Nb6IrAu (Pm-3)

Nb6IrAu was derived from Nb3Rh (Pm-3n) by replacing Rh by Au, then making a 1 + 1 superlattice of Au and Ir (001) planes.

Method
PBE: plane-wave DFT (Quantum ESPRESSO), gave the structure
PET-MAD-S 1.6: machine-learned potential, relaxed for itself
LDA: plane-wave DFT (VASP), relaxed for itself

Computing times, on virtual CPUs of a shared server
Method | k-points | One run
PBE (Quantum ESPRESSO) | 7×7×7 | 78 s on 4 CPUs
LDA (VASP) | 7×7×7 | not given
SCAN (VASP) | 7×7×7 | not given
PET-MAD-S 1.6 | n/a | under 1 s on 1 CPU
One run is the wall time to compute the 8-atom cell from scratch, at fixed geometry with those k-points, plus any analysis of its bands, orbitals and charges, which differs between methods.

The density of states is a broadened average over interpolated bands, and can be 20% or more from the value at the Fermi level itself.

Structure
data_Nb6IrAu
_symmetry_space_group_name_H-M 'Pm-3'
_symmetry_Int_Tables_number 200
_cell_length_a 5.199
_cell_length_b 5.199
_cell_length_c 5.199
_cell_angle_alpha 90
_cell_angle_beta 90
_cell_angle_gamma 90
loop_
_atom_site_label
_atom_site_fract_x
_atom_site_fract_y
_atom_site_fract_z
Nb1 0 0.5 0.245
Ir1 0 0 0
Au1 0.5 0.5 0.5

Properties
Formation energy (eV/atom): PBE gives −0.278, PET-MAD-S 1.6 gives −0.282, LDA gives −0.269
Volume per atom (Å³): PBE gives 17.56, PET-MAD-S 1.6 gives 17.44, LDA gives 16.90
Bulk modulus (GPa): PET-MAD-S 1.6 gives 167
Density of states within 0.4 eV of E_F (states/eV per atom): PBE gives 0.91, LDA gives 0.87

It has no band gap in PBE, and the states at the Fermi level are mainly Nb d.

Stability
At 0 K, PET-MAD-S 1.6 finds it unstable, with imaginary vibration in a supercell of 64 atoms (down to 36i cm⁻¹).